Relaxed structures: WMoSe3Te

One point defect at a time was put into WMoSe3Te: Se vacancy (site 6 of 6); Mo vacancy (next to 3 Se and 3 Te); Mo-on-W antisite (next to 6 Se). The perfect cell has 36 atoms. Its lattice was held, and the atoms relaxed.

WMoSe3Te (P3m1), relaxed in PBE+D3(BJ) (GPAW):
{"group": "P3m1", "cell": {"a": 3.328, "c": 25.942}, "sites": [["Mo", "1a", 0, 0, 0.873], ["Mo", "1c", "2/3", "1/3", 0.6308], ["Se", "1a", 0, 0, 0.1932], ["Se", "1a", 0, 0, 0.694], ["Se", "1c", "2/3", "1/3", 0.3089], ["Se", "1c", "2/3", "1/3", 0.4374], ["Se", "1c", "2/3", "1/3", 0.8091], ["Se", "1c", "2/3", "1/3", 0.9368], ["Te", "1a", 0, 0, 0.0561], ["Te", "1a", 0, 0, 0.5579], ["W", "1a", 0, 0, 0.3732], ["W", "1c", "2/3", "1/3", 0.1295]]}

A neutral Se vacancy (site 6 of 6) in WMoSe3Te (P3m1), 36-atom cell, spin-polarized, relaxed in PBE+D3(BJ) (GPAW):
{"group": "P31m", "cell": {"a": 5.764, "c": 25.942}, "sites": [["Mo", "1a", 0, 0, 0.1273], ["Mo", "2b", "1/3", "2/3", 0.1273], ["Mo", "3c", 0, 0.3481, 0.3689], ["Se", "1a", 0, 0, 0.8069], ["Se", "2b", "1/3", "2/3", 0.3047], ["Se", "2b", "1/3", "2/3", 0.807], ["Se", "3c", 0, 0.3325, 0.5628], ["Se", "3c", 0, 0.3331, 0.1912], ["Se", "3c", 0, 0.3333, 0.0635], ["Se", "3c", 0, 0.3337, 0.6914], ["Te", "1a", 0, 0, 0.4368], ["Te", "1a", 0, 0, 0.9441], ["Te", "2b", "1/3", "2/3", 0.443], ["Te", "2b", "1/3", "2/3", 0.9441], ["W", "1a", 0, 0, 0.6272], ["W", "2b", "1/3", "2/3", 0.627], ["W", "3c", 0, 0.3333, 0.8707]]}

A neutral Mo vacancy (next to 3 Se and 3 Te) in WMoSe3Te (P3m1), 36-atom cell, spin-polarized, relaxed in PBE+D3(BJ) (GPAW):
{"group": "P31m", "cell": {"a": 5.764, "c": 25.942}, "sites": [["Mo", "2b", "1/3", "2/3", 0.3625], ["Mo", "3c", 0, 0.6657, 0.1279], ["Se", "1a", 0, 0, 0.0641], ["Se", "1a", 0, 0, 0.1911], ["Se", "1a", 0, 0, 0.5639], ["Se", "1a", 0, 0, 0.6922], ["Se", "2b", "1/3", "2/3", 0.064], ["Se", "2b", "1/3", "2/3", 0.1921], ["Se", "2b", "1/3", "2/3", 0.5637], ["Se", "2b", "1/3", "2/3", 0.6924], ["Se", "3c", 0, 0.6667, 0.8076], ["Se", "3c", 0, 0.6788, 0.3049], ["Te", "3c", 0, 0.6667, 0.9447], ["Te", "3c", 0, 0.6771, 0.4388], ["W", "1a", 0, 0, 0.8713], ["W", "2b", "1/3", "2/3", 0.8713], ["W", "3c", 0, 0.6661, 0.6281]]}

A neutral Mo-on-W antisite (next to 6 Se) in WMoSe3Te (P3m1), 36-atom cell, relaxed in PBE+D3(BJ) (GPAW):
{"group": "P31m", "cell": {"a": 5.764, "c": 25.942}, "sites": [["Mo", "1a", 0, 0, 0.127], ["Mo", "1a", 0, 0, 0.6267], ["Mo", "2b", "1/3", "2/3", 0.127], ["Mo", "3c", 0, 0.3334, 0.3693], ["Se", "1a", 0, 0, 0.3061], ["Se", "1a", 0, 0, 0.8066], ["Se", "2b", "1/3", "2/3", 0.3061], ["Se", "2b", "1/3", "2/3", 0.8066], ["Se", "3c", 0, 0.3333, 0.0632], ["Se", "3c", 0, 0.3333, 0.1909], ["Se", "3c", 0, 0.3334, 0.6909], ["Se", "3c", 0, 0.3335, 0.5627], ["Te", "1a", 0, 0, 0.4423], ["Te", "1a", 0, 0, 0.9438], ["Te", "2b", "1/3", "2/3", 0.4423], ["Te", "2b", "1/3", "2/3", 0.9438], ["W", "2b", "1/3", "2/3", 0.6268], ["W", "3c", 0, 0.3333, 0.8703]]}
